Relaxed structures: TaSe2

In a sheet of TaSe2, one Se atom in 24 was replaced by S, Cl or Te. All runs used one cell of 36 atoms, in which the atoms and the in-plane lattice relaxed.

A sheet of TaSe2, relaxed in r2SCAN:
36
Lattice="-10.4035 6.0065 0 0 -12.0129 0 0 0 16.3844" pbc="T T F"
Se 0 -10.011 6.534
Se -5.202 -7.008 6.534
Se -1.734 -7.008 6.534
Se -6.936 -4.004 6.534
Se -3.468 -4.004 6.534
Se 0 -4.004 6.534
Se -8.67 -1.001 6.534
Se -5.202 -1.001 6.534
Se -1.734 -1.001 6.534
Se -6.936 2.002 6.534
Se -3.468 2.002 6.534
Se -8.67 5.005 6.534
Ta -1.734 -9.01 8.192
Ta -6.936 -6.006 8.192
Ta -3.468 -6.006 8.192
Ta 0 -6.006 8.192
Ta -8.67 -3.003 8.192
Ta -5.202 -3.003 8.192
Ta -1.734 -3.003 8.192
Ta -6.936 0 8.192
Ta -3.468 0 8.192
Ta 0 0 8.192
Ta -8.67 3.003 8.192
Ta -5.202 3.003 8.192
Se 0 -10.011 9.85
Se -5.202 -7.008 9.85
Se -1.734 -7.008 9.85
Se -6.936 -4.004 9.85
Se -3.468 -4.004 9.85
Se 0 -4.004 9.85
Se -8.67 -1.001 9.85
Se -5.202 -1.001 9.85
Se -1.734 -1.001 9.85
Se -6.936 2.002 9.85
Se -3.468 2.002 9.85
Se -8.67 5.005 9.85

A sheet of TaSe2, relaxed in HISS:
36
Lattice="-10.3376 5.9684 0 0 -11.9368 0 0 0 16.3844" pbc="T T F"
Se 0 -9.947 6.546
Se -5.169 -6.963 6.546
Se -1.723 -6.963 6.546
Se -6.892 -3.979 6.546
Se -3.446 -3.979 6.546
Se 0 -3.979 6.546
Se -8.615 -0.995 6.546
Se -5.169 -0.995 6.546
Se -1.723 -0.995 6.546
Se -6.892 1.989 6.546
Se -3.446 1.989 6.546
Se -8.615 4.974 6.546
Ta -1.723 -8.953 8.192
Ta -6.892 -5.968 8.192
Ta -3.446 -5.968 8.192
Ta 0 -5.968 8.192
Ta -8.615 -2.984 8.192
Ta -5.169 -2.984 8.192
Ta -1.723 -2.984 8.192
Ta -6.892 0 8.192
Ta -3.446 0 8.192
Ta 0 0 8.192
Ta -8.615 2.984 8.192
Ta -5.169 2.984 8.192
Se 0 -9.947 9.839
Se -5.169 -6.963 9.839
Se -1.723 -6.963 9.839
Se -6.892 -3.979 9.839
Se -3.446 -3.979 9.839
Se 0 -3.979 9.839
Se -8.615 -0.995 9.839
Se -5.169 -0.995 9.839
Se -1.723 -0.995 9.839
Se -6.892 1.989 9.839
Se -3.446 1.989 9.839
Se -8.615 4.974 9.839

A sheet of TaSe2, relaxed in HSE06:
36
Lattice="-10.3436 5.9719 0 0 -11.9438 0 0 0 16.3844" pbc="T T F"
Se 0 -9.953 6.532
Se -5.172 -6.967 6.532
Se -1.724 -6.967 6.532
Se -6.896 -3.981 6.532
Se -3.448 -3.981 6.532
Se 0 -3.981 6.532
Se -8.62 -0.995 6.532
Se -5.172 -0.995 6.532
Se -1.724 -0.995 6.532
Se -6.896 1.991 6.532
Se -3.448 1.991 6.532
Se -8.62 4.977 6.532
Ta -1.724 -8.958 8.192
Ta -6.896 -5.972 8.192
Ta -3.448 -5.972 8.192
Ta 0 -5.972 8.192
Ta -8.62 -2.986 8.192
Ta -5.172 -2.986 8.192
Ta -1.724 -2.986 8.192
Ta -6.896 0 8.192
Ta -3.448 0 8.192
Ta 0 0 8.192
Ta -8.62 2.986 8.192
Ta -5.172 2.986 8.192
Se 0 -9.953 9.852
Se -5.172 -6.967 9.852
Se -1.724 -6.967 9.852
Se -6.896 -3.981 9.852
Se -3.448 -3.981 9.852
Se 0 -3.981 9.852
Se -8.62 -0.995 9.852
Se -5.172 -0.995 9.852
Se -1.724 -0.995 9.852
Se -6.896 1.991 9.852
Se -3.448 1.991 9.852
Se -8.62 4.977 9.852

S substituting for Se in a sheet of TaSe2, 1 in 24, relaxed in r2SCAN (doubtful: the cells may differ in a second way, such as a distortion that only some of them made, so their differences needn't come from the stated change):
36
Lattice="-10.4047 6.0072 0 0 -12.0143 0 0 0 16.3844" pbc="T T F"
Se 0 -10.012 6.424
Se -3.468 -4.005 6.49
Se -6.936 2.002 6.49
Se -3.47 -9.999 6.562
Se -5.189 -7.016 6.569
Se -1.746 -7.013 6.562
Se -6.934 -3.992 6.562
Se 0 -3.99 6.569
Se -8.658 -1.006 6.562
Se -5.215 -1.009 6.569
Se -1.724 -1.01 6.562
Se -8.681 4.998 6.562
Ta 0 -11.906 8.186
Ta -1.64 -9.065 8.186
Ta -6.943 -6.003 8.198
Ta 0 -6.015 8.198
Ta -3.466 -5.931 8.204
Ta -8.765 -3.058 8.186
Ta -5.138 -3.043 8.204
Ta -1.801 -3.04 8.204
Ta -3.461 0.004 8.198
Ta -6.938 0.076 8.204
Ta -8.604 2.967 8.204
Ta -5.267 2.964 8.204
S 0 -10.012 9.723
Se -3.45 -9.995 9.832
Se -5.194 -7.013 9.836
Se -1.74 -7.032 9.832
Se -6.954 -3.988 9.832
Se 0 -3.995 9.836
Se -8.665 -1.025 9.832
Se -5.211 -1.006 9.836
Se -1.711 -0.994 9.832
Se -8.694 5.013 9.832
Se -3.468 -4.005 9.919
Se -6.936 2.002 9.919

S substituting for Se in a sheet of TaSe2, 1 in 24, relaxed in PBEsol:
36
Lattice="-10.238 5.9109 0 0 -11.8219 0 0 0 16.3844" pbc="T T F"
Se 0 -9.852 6.45
Se -3.414 -9.846 6.528
Se -5.123 -6.894 6.538
Se -1.712 -6.898 6.528
Se -6.824 -3.935 6.528
Se -3.413 -3.941 6.529
Se 0 -3.945 6.538
Se -8.526 -0.987 6.528
Se -5.115 -0.983 6.538
Se -1.702 -0.989 6.528
Se -6.825 1.97 6.529
Se -8.536 4.922 6.528
Ta 0 -11.771 8.186
Ta -1.662 -8.892 8.186
Ta -6.844 -5.9 8.198
Ta -3.409 -5.907 8.204
Ta 0 -5.932 8.198
Ta -8.576 -2.981 8.186
Ta -5.117 -2.96 8.204
Ta -1.712 -2.955 8.204
Ta -6.829 0.004 8.204
Ta -3.394 0.011 8.198
Ta -8.527 2.956 8.204
Ta -5.121 2.951 8.204
S 0 -9.852 9.693
Se -3.394 -9.843 9.865
Se -8.549 -6.884 9.865
Se -5.126 -6.892 9.866
Se -1.704 -6.917 9.865
Se -6.844 -3.932 9.865
Se -3.413 -3.941 9.881
Se 0 -3.949 9.866
Se -8.534 -1.006 9.865
Se -5.112 -0.981 9.866
Se -1.689 -0.973 9.865
Se -6.825 1.97 9.881

S substituting for Se in a sheet of TaSe2, 1 in 24, relaxed in HISS (doubtful: the cells may differ in a second way, such as a distortion that only some of them made, so their differences needn't come from the stated change):
36
Lattice="-10.3551 5.9785 0 0 -11.957 0 0 0 16.3844" pbc="T T F"
Se 0 -9.964 6.421
Se -3.452 -3.986 6.482
Se -6.903 1.993 6.482
Se -3.455 -9.945 6.584
Se -5.155 -6.988 6.589
Se -1.744 -6.982 6.584
Se -6.901 -3.967 6.584
Se 0 -3.96 6.589
Se -8.611 -1.003 6.584
Se -5.2 -1.01 6.589
Se -1.711 -1.008 6.584
Se -8.644 4.97 6.584
Ta 0 -11.826 8.186
Ta -1.613 -9.033 8.186
Ta -6.909 -5.975 8.198
Ta 0 -5.985 8.198
Ta -3.453 -5.88 8.203
Ta -8.742 -3.055 8.186
Ta -5.092 -3.038 8.203
Ta -1.811 -3.039 8.203
Ta -3.446 0.003 8.198
Ta -6.902 0.099 8.203
Ta -8.544 2.939 8.203
Ta -5.264 2.941 8.203
S 0 -9.964 9.734
Se -3.436 -9.94 9.81
Se -5.159 -6.986 9.815
Se -1.739 -7 9.81
Se -6.919 -3.962 9.81
Se 0 -3.964 9.815
Se -8.616 -1.022 9.81
Se -5.197 -1.007 9.815
Se -1.697 -0.995 9.81
Se -8.658 4.984 9.81
Se -3.452 -3.986 9.926
Se -6.903 1.993 9.926

S substituting for Se in a sheet of TaSe2, 1 in 24, relaxed in HSE06 (doubtful: the cells may differ in a second way, such as a distortion that only some of them made, so their differences needn't come from the stated change):
36
Lattice="-10.3615 5.9822 0 0 -11.9644 0 0 0 16.3844" pbc="T T F"
Se 0 -9.97 6.414
Se -3.454 -3.988 6.478
Se -6.908 1.994 6.478
Se -3.455 -9.952 6.57
Se -5.164 -6.989 6.576
Se -1.744 -6.987 6.57
Se -6.906 -3.97 6.57
Se 0 -3.969 6.576
Se -8.618 -1.005 6.57
Se -5.197 -1.006 6.576
Se -1.712 -1.008 6.57
Se -8.65 4.974 6.57
Ta 0 -11.838 8.187
Ta -1.618 -9.036 8.187
Ta -6.919 -5.975 8.198
Ta 0 -5.996 8.198
Ta -3.455 -5.894 8.203
Ta -8.744 -3.054 8.187
Ta -5.104 -3.034 8.203
Ta -1.803 -3.036 8.203
Ta -3.442 0.007 8.198
Ta -6.906 0.088 8.203
Ta -8.559 2.946 8.203
Ta -5.258 2.948 8.203
S 0 -9.97 9.74
Se -3.437 -9.947 9.824
Se -5.168 -6.987 9.828
Se -1.738 -7.005 9.824
Se -6.925 -3.965 9.824
Se 0 -3.973 9.828
Se -8.623 -1.023 9.824
Se -5.193 -1.004 9.828
Se -1.699 -0.994 9.824
Se -8.663 4.988 9.824
Se -3.454 -3.988 9.929
Se -6.908 1.994 9.929

Cl substituting for Se in a sheet of TaSe2, 1 in 24, relaxed in r2SCAN:
36
Lattice="-10.3889 5.9981 0 0 -11.9961 0 0 0 16.3844" pbc="T T F"
Se -8.656 -6.997 6.504
Se -5.23 -6.977 6.534
Se -1.73 -6.996 6.504
Se -6.925 -4 6.504
Se 0 -4.039 6.534
Se -8.659 -0.998 6.504
Se -5.159 -0.979 6.534
Se -1.733 -0.999 6.504
Se -3.463 1.998 6.504
Se 0 -9.997 6.599
Se -3.463 -3.999 6.619
Se -6.926 1.999 6.619
Ta -5.097 -8.952 8.204
Ta -1.805 -8.955 8.168
Ta -3.453 -6.105 8.204
Ta -6.967 -5.975 8.19
Ta 0 -6.045 8.19
Ta -8.584 -2.957 8.168
Ta -5.292 -2.954 8.204
Ta -1.644 -2.937 8.204
Ta -6.936 -0.107 8.204
Ta 0 -0.085 8.168
Ta -3.422 0.024 8.19
Ta -8.745 3.061 8.204
Cl 0 -9.997 9.719
Se -3.463 -3.999 9.791
Se -6.926 1.999 9.791
Se -3.441 -10.001 9.876
Se -8.665 -6.976 9.876
Se -5.237 -6.973 9.865
Se -1.716 -7.015 9.876
Se -6.948 -4.003 9.876
Se 0 -4.048 9.865
Se -8.672 -1.017 9.876
Se -5.152 -0.975 9.865
Se -1.724 -0.978 9.876

Cl substituting for Se in a sheet of TaSe2, 1 in 24, relaxed in PBEsol:
36
Lattice="-10.2416 5.913 0 0 -11.826 0 0 0 16.3844" pbc="T T F"
Se -8.529 -6.9 6.499
Se -5.14 -6.887 6.52
Se -1.705 -6.893 6.499
Se 0 -3.964 6.52
Se -6.824 -3.946 6.499
Se -8.537 -0.98 6.499
Se -5.102 -0.974 6.52
Se -1.713 -0.987 6.499
Se -3.418 1.967 6.499
Se 0 -9.855 6.583
Se -3.414 -3.942 6.602
Se -6.828 1.971 6.602
Ta -5.049 -8.832 8.206
Ta -1.775 -8.83 8.167
Ta -3.41 -5.994 8.206
Ta -6.849 -5.901 8.191
Ta 0 -5.938 8.191
Ta -8.466 -2.917 8.167
Ta -5.193 -2.919 8.206
Ta -1.639 -2.913 8.206
Ta -6.831 -0.081 8.206
Ta 0 -0.079 8.167
Ta -3.392 0.012 8.191
Ta -8.603 3 8.206
Cl 0 -9.855 9.693
Se -3.414 -3.942 9.812
Se -6.828 1.971 9.812
Se -3.393 -9.86 9.883
Se -8.541 -6.877 9.883
Se -5.149 -6.882 9.883
Se -1.692 -6.914 9.883
Se 0 -3.975 9.883
Se -6.849 -3.947 9.883
Se -8.55 -1.001 9.883
Se -5.093 -0.969 9.883
Se -1.701 -0.964 9.883

Cl substituting for Se in a sheet of TaSe2, 1 in 24, relaxed in HSE06:
36
Lattice="-10.3314 5.9648 0 0 -11.9296 0 0 0 16.3844" pbc="T T F"
Se -3.438 -9.938 6.5
Se -1.721 -6.966 6.5
Se -5.212 -6.932 6.542
Se -6.894 -3.974 6.5
Se 0 -4.03 6.542
Se -8.61 -1.001 6.5
Se -5.119 -0.967 6.542
Se -1.716 -0.99 6.5
Se -8.615 4.974 6.5
Se 0 -9.941 6.571
Se -3.444 -3.977 6.633
Se -6.888 1.988 6.633
Ta -5.049 -8.908 8.205
Ta -1.768 -8.921 8.169
Ta -3.42 -6.085 8.205
Ta 0 -6.032 8.191
Ta -6.945 -5.931 8.191
Ta -8.564 -2.956 8.169
Ta -5.282 -2.943 8.205
Ta -1.629 -2.901 8.205
Ta -6.912 -0.121 8.205
Ta 0 -0.053 8.169
Ta -3.386 0.033 8.191
Ta -8.702 3.064 8.205
Cl 0 -9.941 9.713
Se -3.444 -3.977 9.781
Se -6.888 1.988 9.781
Se -3.416 -9.941 9.883
Se -1.709 -6.983 9.883
Se -8.624 -6.935 9.883
Se -5.22 -6.928 9.859
Se -6.915 -3.976 9.883
Se 0 -4.039 9.859
Se -8.623 -1.018 9.883
Se -5.112 -0.963 9.859
Se -1.708 -0.97 9.883

Te substituting for Se in a sheet of TaSe2, 1 in 24, relaxed in r2SCAN (doubtful: the cells may differ in a second way, such as a distortion that only some of them made, so their differences needn't come from the stated change):
36
Lattice="-10.4493 6.0329 0 0 -12.0658 0 0 0 16.3844" pbc="T T F"
Se -8.687 -7.024 6.518
Se -5.236 -7.032 6.487
Se -1.719 -7.027 6.518
Se -6.968 -4.047 6.518
Se 0 -4.035 6.487
Se -8.73 -0.994 6.518
Se -5.214 -0.999 6.487
Se -1.763 -0.992 6.518
Se -3.482 1.986 6.518
Se -3.483 -4.022 6.566
Se -6.966 2.011 6.566
Se 0 -10.055 6.738
Ta -5.169 -8.997 8.167
Ta -1.877 -8.971 8.223
Ta -3.501 -6.108 8.167
Ta -6.942 -6.047 8.174
Ta 0 -6.005 8.174
Ta -5.281 -2.964 8.167
Ta -1.668 -2.994 8.167
Ta -8.572 -2.938 8.223
Ta 0 -0.157 8.223
Ta -6.949 -0.075 8.167
Ta -3.508 -0.014 8.174
Ta -8.781 3.039 8.167
Se -3.483 -4.022 9.763
Se -6.966 2.011 9.763
Se -8.66 -7.059 9.857
Se -5.23 -7.035 9.852
Se -1.736 -6.987 9.857
Se -6.925 -4.053 9.857
Se 0 -4.028 9.852
Se -8.714 -0.954 9.857
Se -5.219 -1.002 9.852
Se -1.789 -1.026 9.857
Se -3.525 1.98 9.857
Te 0 -10.055 10.06

Te substituting for Se in a sheet of TaSe2, 1 in 24, relaxed in PBEsol:
36
Lattice="-10.2779 5.934 0 0 -11.8679 0 0 0 16.3844" pbc="T T F"
Se -8.563 -6.919 6.513
Se -5.146 -6.919 6.503
Se -1.709 -6.923 6.513
Se -6.854 -3.959 6.513
Se -3.426 -3.956 6.519
Se 0 -3.964 6.503
Se -8.569 -0.989 6.513
Se -5.132 -0.985 6.503
Se -1.715 -0.985 6.513
Se -6.852 1.978 6.519
Se -3.424 1.975 6.513
Se 0 -9.89 6.621
Ta -5.129 -8.887 8.174
Ta -1.762 -8.872 8.204
Ta -6.849 -5.936 8.182
Ta -3.433 -5.949 8.174
Ta 0 -5.931 8.182
Ta -5.149 -2.953 8.174
Ta -1.696 -2.966 8.174
Ta -8.516 -2.938 8.204
Ta 0 -0.057 8.204
Ta -6.845 -0.015 8.174
Ta -3.429 -0.002 8.182
Ta -8.582 2.968 8.174
Se -3.426 -3.956 9.825
Se -6.852 1.978 9.825
Se -5.14 -6.922 9.851
Se -1.721 -6.892 9.859
Se -6.821 -3.964 9.859
Se 0 -3.957 9.851
Se -8.557 -0.958 9.859
Se -5.138 -0.988 9.851
Se -1.736 -1.011 9.859
Se -3.457 1.97 9.859
Se -8.542 4.923 9.859
Te 0 -9.89 10.117

Te substituting for Se in a sheet of TaSe2, 1 in 24, relaxed in HSE06 (doubtful: the cells may differ in a second way, such as a distortion that only some of them made, so their differences needn't come from the stated change):
36
Lattice="-10.3963 6.0023 0 0 -12.0046 0 0 0 16.3844" pbc="T T F"
Se -8.64 -6.987 6.516
Se -5.213 -6.994 6.485
Se -1.707 -6.99 6.516
Se -6.933 -4.03 6.516
Se 0 -4.018 6.485
Se -8.689 -0.988 6.516
Se -5.184 -0.992 6.485
Se -1.756 -0.985 6.516
Se -3.464 1.973 6.516
Se -3.465 -4.002 6.573
Se -6.931 2.001 6.573
Se 0 -10.004 6.748
Ta -5.14 -8.948 8.167
Ta -1.877 -8.92 8.224
Ta -3.484 -6.081 8.167
Ta -6.905 -6.017 8.174
Ta 0 -5.973 8.174
Ta -1.656 -2.978 8.167
Ta -8.52 -2.918 8.224
Ta -5.256 -2.946 8.167
Ta 0 -0.166 8.224
Ta -6.912 -0.078 8.167
Ta -3.491 -0.015 8.174
Ta -8.741 3.024 8.167
Se -3.465 -4.002 9.757
Se -6.931 2.001 9.757
Se -8.613 -7.022 9.86
Se -5.207 -6.998 9.854
Se -1.724 -6.949 9.86
Se -6.889 -4.036 9.86
Se 0 -4.012 9.854
Se -5.189 -0.995 9.854
Se -1.783 -1.019 9.86
Se -8.673 -0.947 9.86
Se -3.507 1.966 9.86
Te 0 -10.004 10.046
